Crystal record: HfZr2Al2N5 (R-3m)

HfZr2Al2N5 was built from HfZr2V2N5 (R-3m; itself made from ZrN by substitution) by replacing V by Al.

The geometry is from PBEsol (VASP, 520 eV cutoff) under symmetry constraints. Values from the machine-learned potential PET-MAD-S 1.6 follow a separate relaxation.

Computing times, on virtual CPUs of a shared server
Method | k-points | One run
PBEsol (VASP) | 12×12×12 | 2.3 min on 4 CPUs
rSCAN (VASP) | 12×12×12 | 4 min on 8 CPUs
PET-MAD-S 1.6 | n/a | under 1 s on 1 CPU
One run is the wall time to compute the 10-atom cell from scratch, at fixed geometry with those k-points, plus any analysis of its bands, orbitals and charges, which differs between methods.

The density of states is a broadened average over interpolated bands, and can be 20% or more from the value at the Fermi level itself.

The crystal is trigonal (R-3m). Its primitive cell in POSCAR format:
HfZr2Al2N5
1.0
0.3817 -2.6316 -1.5353
-0.3817 2.6316 -1.5353
12.5281 2.7127 1.5353
N Al Zr Hf
5 2 2 1
Direct
0 0 0
0.187 0.5935 0.7805
0.4042 0.2021 0.6063
0.5958 0.7979 0.3937
0.813 0.4065 0.2195
0.7987 0.8993 0.698
0.2013 0.1007 0.302
0.5986 0.2993 0.898
0.4014 0.7007 0.102
0 0.5 0.5

At 0 K, PET-MAD-S 1.6 finds no imaginary vibration in a supercell of 40 atoms.

Property | PBEsol | PET-MAD-S 1.6
Formation energy (eV/atom) | −1.578 | −1.614
Volume per atom (Å³) | 10.44 | 10.60
Bulk modulus (GPa) | n/a | 221
Density of states at E_F (states/eV per atom) | 0.23 | n/a

It has no band gap in PBEsol, and the states at the Fermi level are mainly Zr d, Hf d and N p.